Computed properties of MgIn4Ga4 (I4/mmm)

The starting structure is a calculated one from the Alexandria database (agm006025081).

How was it computed?
Structure relaxed by PBEsol in our DFT code. Relaxed separately: the machine-learned potential PET-OMat-S.

Computing times, on virtual CPUs of a shared AMD EPYC server
Method | k-points | One run
PBEsol (our DFT code) | 7×7×7 | 38 s on 1 CPU
r2SCAN (VASP) | 7×7×7 | not given
HSE06 (our DFT code) | 7×7×7 | 1.8 min on 12 CPUs
PET-OMat-S | n/a | under 1 s on 1 CPU
One run is the wall time to compute the 9-atom cell from scratch, at fixed geometry with those k-points, plus any analysis of its bands, orbitals and charges, which differs between methods.

PBEsol: This metal's shear constants change too much with the k-mesh or smearing to give. The density of states is a broadened average over interpolated bands, and can be 20% or more from the value at the Fermi level itself.

What does the calculation predict?
Property | Method and value
Formation energy (eV/atom) | PBEsol gives 0.008, PET-OMat-S gives 0.013
Volume per atom (Å³) | PBEsol gives 21.58, PET-OMat-S gives 22.84
Density of states at E_F (states/eV per atom) | PBEsol gives 0.38
Highest phonon at Γ (cm⁻¹) | PBEsol gives 168, PET-OMat-S gives 174

It has no band gap in PBEsol. It has none in HSE06 either. With 9×9×9 k-points in place of 7×7×7, PBEsol gives a density of states at E_F of 0.42 states/eV per atom.

What is known of its stability?
At 0 K, PET-OMat-S finds almost no stiffness against one strain.

Where are the atoms?
The crystal is tetragonal (I4/mmm). Its primitive cell in fractional coordinates:
a, b, c = 6.834, 6.834, 6.834 Å; α, β, γ = 96.86°, 96.86°, 139.56°
Mg 0 0 0
Ga 0 0.3465 0.3465
Ga 0 0.6535 0.6535
Ga 0.3465 0 0.3465
Ga 0.6535 0 0.6535
In 0.3298 0.3298 0.6596
In 0.6702 0.6702 0.3404
In 0.3298 0.6702 0
In 0.6702 0.3298 0